Computed properties of Nb2PtAu (I4/mmm)

Nb2PtAu was built from Nb2PtNi (I4/mmm) by replacing Ni by Au.

r2SCAN: meta-GGA DFT, gave the structure
HSE06: hybrid DFT, relaxed for itself

Computing times, on virtual CPUs of a shared AMD EPYC server
Method | k-points | One run
r2SCAN | 13×13×13 | 62 s on 1 CPU
r2SCAN+rVV10 | 13×13×13 | 35 s on 1 CPU
HSE06 | 11×11×11 | 53 s on 8 CPUs
PBEsol+DMFT (w2dynamics) | 14×14×14 | not given
One run is the wall time to compute the 4-atom cell from scratch, at fixed geometry with those k-points, plus any analysis of its bands, orbitals and charges, which differs between methods. DMFT's k-points and times are for primitive cells, which can have fewer atoms, and one run covers its bands and all the iterations of its loop.

The plasma energy is the unscreened one, from the bands' slopes on the Fermi surface, which was sampled on a fine grid of its own, and not on the k-mesh. It is not the plasmon's energy, which is shifted by transitions between bands. Among metals that have been measured, Drude fits to optical data mostly come within 10% of such values for simple and noble metals. They are up to about 40% lower for transition metals and their compounds, and lower still for strongly correlated ones. The mean over directions is a root mean square. Spin-orbit coupling can matter with Au and Pt: in tests on metals with 5d elements, it lowered the plasma energy by 5% typically and 17% at most. The resistivity is only the part that phonons cause in a perfect, ordered crystal, by the Boltzmann equation with harmonic phonons and no thermal expansion. In tests, half of 74 compounds measured 1.1 to 2 times r2SCAN's value, or 1.2 to 2.1 times PBEsol's, in part from their defects. A quarter measured more, carbides often several times as much, and a few about a third less than was computed. Spin-orbit coupling is left out, and can matter with Au or Pt: in tests with Ta, W, Re, Ir and Pt, leaving it out put the resistivity 4 to 36% low. The mean over directions is the inverse of the mean conductivity, and is near a polycrystal's value. HSE06 tends to make a metal's bands too wide and its moments too large, so a GGA is often nearer to measurement.

Method | Formation energy (eV/atom) | Volume per atom (Å³) | Resistivity from phonons at 300 K (mean over directions), in μΩ cm | Drude plasma energy (mean over directions), in eV
r2SCAN | −0.392 | 16.72 | 13.9 | 6.13
HSE06 | −0.403 | 16.54 | n/a | n/a

It has no band gap in r2SCAN. It has none in HSE06 either. Dynamical mean-field theory (PBEsol+DMFT in w2dynamics; U = 3 eV and J = 0.48 eV on Nb d) describes the paramagnet at 600 K. Such results depend on U and J. The paramagnet is a Fermi liquid. It has a mass enhancement of 1.1 and no large unscreened d moment.

At 0 K, r2SCAN finds no imaginary vibration in a supercell of 500 atoms.

The crystal is tetragonal, I4/mmm (No. 139), with a = 3.999 Å, c = 8.364 Å. Its sites are Au 2a (0, 0, 0); Nb 4d (0, 1/2, 1/4); Pt 2b (0, 0, 1/2).